Computed properties of TiCoCuAg (P4mm)

TiCoCuAg was built from TiCoCuAl (P4mm; itself made from TiCu by substitution) by replacing Al by Ag.

The geometry is from PBEsol (VASP, 500 eV cutoff) under symmetry constraints. Values from the machine-learned potential PET-OMat-S follow a separate relaxation.

Computing times, on virtual CPUs of a shared server
Method | k-points | One run
PBEsol (VASP) | 12×12×6 | 2.1 min on 1 CPU
r2SCAN+rVV10 (VASP) | 12×12×6 | 5.2 min on 2 CPUs
PET-OMat-S | n/a | under 1 s on 1 CPU
One run is the wall time to compute the 4-atom cell from scratch, at fixed geometry with those k-points, plus any analysis of its bands, orbitals and charges, which differs between methods.

The properties listed below are for a state with no moment on Co. The plasma energy is the unscreened one, from the bands' slopes on the Fermi surface, which was sampled on a fine grid of its own, and not on the k-mesh. It is not the plasmon's energy, which is shifted by transitions between bands. Among metals that have been measured, Drude fits to optical data mostly come within 10% of such values for simple and noble metals. They are up to about 40% lower for transition metals and their compounds, and lower still for strongly correlated ones. The mean over directions is a root mean square. The product ρλ of resistivity and mean free path follows from the Fermi surface alone, which was sampled on a fine grid of its own, and not on the k-mesh. It assumes one mean free path λ for all electrons, and gives neither ρ nor λ by itself. The smaller it is, the less resistivity a thin film's or wire's surfaces add. As a guide to real films it is rough: among metals that have been measured, fits to resistivity against thickness match it for some, and are larger for most, at times tenfold. The mean over directions is a harmonic one, and can be far from the value in any one direction: here the values in the basal plane and along c differ by a factor of up to 1.8.

{"space_group": "P4mm (No. 99)", "abc_angstrom": [3.046, 3.046, 5.808], "angles": [90, 90, 90], "sites": [["Ag", "1a", 0, 0, 0.4953], ["Ti", "1a", 0, 0, 0.9771], ["Co", "1b", 0.5, 0.5, 0.7872], ["Cu", "1b", 0.5, 0.5, 0.2404]]}

Property | PBEsol | PET-OMat-S
Formation energy (eV/atom) | −0.048 | −0.052
Volume per atom (Å³) | 13.47 | 14.19
Drude plasma energy (mean over directions), in eV | 3.73 | n/a
Resistivity times mean free path, ρλ (mean over directions), in 10⁻¹⁶ Ω m² | 11.4 | n/a

It has no band gap in PBEsol, and the states at the Fermi level are mainly Co d and Ti d. The force field EAM has no result, as it relaxes the parent to another structure.

At 0 K, PET-OMat-S finds no imaginary vibration in a supercell of 16 atoms.